Crystal record: MgAl2SeS3 (Cm)

This crystal was derived from MgAl2Se4 (P-42m) by replacing 75% of the Se by S in an ordered pattern.

How was it computed?
r2SCAN: meta-GGA DFT (our DFT code), gave the structure
HSE06: hybrid DFT (VASP), at the r2SCAN geometry
PBEsol: plane-wave DFT (our DFT code), relaxed for itself

Computing times, on virtual CPUs of a shared AMD EPYC server
Method | k-points | One run
r2SCAN (our DFT code) | 5×5×5 | 52 s on 1 CPU
PBEsol (our DFT code) | 5×5×5 | 35 s on 1 CPU
r2SCAN+D3(BJ)-ATM (our DFT code) | 5×5×5 | 29 s on 1 CPU
HSE06 (VASP) | 3×3×3 | not given
DD-RSH-CAM (VASP) | 3×3×3 | not given
HSE06+BSE (VASP) | 8×8×7 | not given
One run is the wall time to compute the 7-atom cell from scratch, at fixed geometry with those k-points, plus any analysis of its bands, orbitals and charges, which differs between methods. One run of DD-RSH-CAM (VASP) leaves out the run for its permittivity. The time of a method with +BSE in its name includes its semilocal bands and screening, but not the run whose gap it borrows.

The formation energy's elemental references include the S8 molecule.

Where are the atoms?
The crystal is monoclinic, Cm (No. 8), with a = 7.381 Å, b = 7.464 Å, c = 5.767 Å, β = 91.2°. Its sites are Mg 2a (0.006, 0, 0.995); Al 4b (0.250, 0.247, 0.504); S 4b (0.004, 0.260, 0.736), 2a (0.258, 0, 0.276); Se 2a (0.727, 0, 0.249). Mg has 3 S at 2.44 to 2.45 and 1 Se at 2.55 Å; Al has 3 S at 2.27 to 2.28 and 1 Se at 2.40 Å.

What does the calculation predict?
Band gap (eV): r2SCAN gives 3.03, HSE06 gives 3.53, PBEsol gives 2.39
Formation energy (eV/atom): r2SCAN gives −1.332, PBEsol gives −1.117
Volume per atom (Å³): r2SCAN gives 22.69, PBEsol gives 22.31
Mean static permittivity: r2SCAN gives 7.0, PBEsol gives 7.7
Bulk modulus (GPa): PBEsol gives 46
Harmonic-mean electron mass (m_e): r2SCAN gives 0.400, PBEsol gives 0.350

In r2SCAN the gap is indirect; the valence edge is mainly Se p and S p. Excitons were added by the Bethe-Salpeter equation (HSE06+BSE, in VASP), on r2SCAN bands moved rigidly to the gap of HSE06. The equation's k-mesh and limited bands can put its refractive index 5% off, or 10% near the absorption edge. HSE06's gap is often 1 to 3 eV too narrow in a wide-gap crystal, and about 1 eV in a thin film, which puts the excitons too low by as much, and an index up to 15% too high. In HSE06+BSE, the mean refractive index at 589 nm is 2.31.

What is known of its stability?
At 0 K, r2SCAN finds no imaginary vibration at the zone centre. Its r2SCAN energy of mixing from MgAl2Se4 and MgAl2S4 in the P-42m structure is +4 meV/atom.